Crystal record: V2Co3NiSi6 (R3m)

The starting structure is that of CoSi2 (Fm-3m), with 1/4 of the Co replaced by Ni and 1/4 of the Si replaced by V in one ordered arrangement.

How was it computed?
VASP relaxed the cell in r2SCAN, with PBE PAW potentials (Si, V_sv, Co, Ni), a 500 eV cutoff, Gaussian smearing of 0.1 eV. A copy was also relaxed with PBEsol (VASP).

Computing times, on virtual CPUs of a shared AMD EPYC server
Method | k-points | One run
r2SCAN (VASP) | 9×9×9 | 3.7 min on 16 CPUs
PBEsol (VASP) | 9×9×9 | 2.3 min on 8 CPUs
revTPSS (VASP) | 9×9×9 | 9.7 min on 8 CPUs
mBEEF (VASP) | 9×9×9 | 8.7 min on 6 CPUs
One run is the wall time to compute the 12-atom cell from scratch, at fixed geometry with those k-points, plus any analysis of its bands, orbitals and charges, which differs between methods.

The properties listed below are for a state with no moment on Co or Ni. The density of states is a broadened average over interpolated bands, and can be 20% or more from the value at the Fermi level itself.

Where are the atoms?
{"space_group": "R3m (No. 160, hexagonal axes)", "abc_angstrom": [3.781, 3.781, 37.724], "angles": [90, 90, 120], "sites": [["Si", "3a", 0, 0, 0.0633], ["Si", "3a", 0, 0, 0.6888], ["Si", "3a", 0, 0, 0.8104], ["Si", "3a", 0, 0, 0.4361], ["Si", "3a", 0, 0, 0.3135], ["Si", "3a", 0, 0, 0.9383], ["V", "3a", 0, 0, 0.5657], ["V", "3a", 0, 0, 0.1839], ["Co", "3a", 0, 0, 0.7487], ["Co", "3a", 0, 0, 0.498], ["Co", "3a", 0, 0, 0.2523], ["Ni", "3a", 0, 0, 0.0009]]}

What is known of its stability?
At 0 K, the machine-learned potential MACE-MPA-0 finds no imaginary vibration in a supercell of 48 atoms.

What does the calculation predict?
Formation energy (eV/atom): r2SCAN gives −0.315, PBEsol gives −0.426
Volume per atom (Å³): r2SCAN gives 12.98, PBEsol gives 12.91
Density of states within 0.4 eV of E_F (states/eV per atom): r2SCAN gives 0.39, PBEsol gives 0.44

It has no band gap in r2SCAN, and the states at the Fermi level are mainly V d and Co d.